Relaxed structures: RuAl

One point defect at a time was put into strained RuAl: Al vacancy; Ru-on-Al antisite; Ru vacancy. The perfect cell has 32 atoms. Its lattice was held, and the atoms relaxed.

A neutral Al vacancy in RuAl (R-3m), under -1.5% of biaxial strain in the (111) plane, 32-atom cell, relaxed in PBEsol (Quantum ESPRESSO):
{"group": "R-3m", "cell": {"a": 8.291, "c": 20.824}, "sites": [["Al", "3b", 0, 0, 0.5], ["Al", "6c", 0, 0, 0.2521], ["Al", "9d", 0, 0.5, 0.5], ["Al", "9e", 0, 0.5, 0], ["Al", "18h", 0.0023, 0.5011, 0.2482], ["Ru", "6c", 0, 0, 0.1246], ["Ru", "6c", 0, 0, 0.3748], ["Ru", "18h", 0.0024, 0.5012, 0.8756], ["Ru", "18h", 0.0132, 0.5066, 0.6273]]}

A neutral Ru-on-Al antisite in RuAl (R-3m), under -1.5% of biaxial strain in the (111) plane, 32-atom cell, relaxed in PBEsol (Quantum ESPRESSO):
{"group": "R-3m", "cell": {"a": 8.291, "c": 20.824}, "sites": [["Al", "3b", 0, 0, 0.5], ["Al", "6c", 0, 0, 0.2497], ["Al", "9d", 0, 0.5, 0.5], ["Al", "9e", 0, 0.5, 0], ["Al", "18h", 0.001, 0.5005, 0.2494], ["Ru", "3a", 0, 0, 0], ["Ru", "6c", 0, 0, 0.1251], ["Ru", "6c", 0, 0, 0.3738], ["Ru", "18h", 0.0005, 0.5002, 0.625], ["Ru", "18h", 0.0018, 0.5009, 0.8754]]}

A neutral Ru vacancy in RuAl (R-3m), under -1.5% of biaxial strain in the (111) plane, 32-atom cell, relaxed in PBEsol (Quantum ESPRESSO):
{"group": "R-3m", "cell": {"a": 8.291, "c": 20.824}, "sites": [["Al", "6c", 0, 0, 0.1248], ["Al", "6c", 0, 0, 0.374], ["Al", "18h", 0.0005, 0.5002, 0.3751], ["Al", "18h", 0.0019, 0.501, 0.1253], ["Ru", "3a", 0, 0, 0], ["Ru", "6c", 0, 0, 0.2494], ["Ru", "9d", 0, 0.5, 0.5], ["Ru", "9e", 0, 0.5, 0], ["Ru", "18h", 0.0014, 0.5007, 0.2499]]}
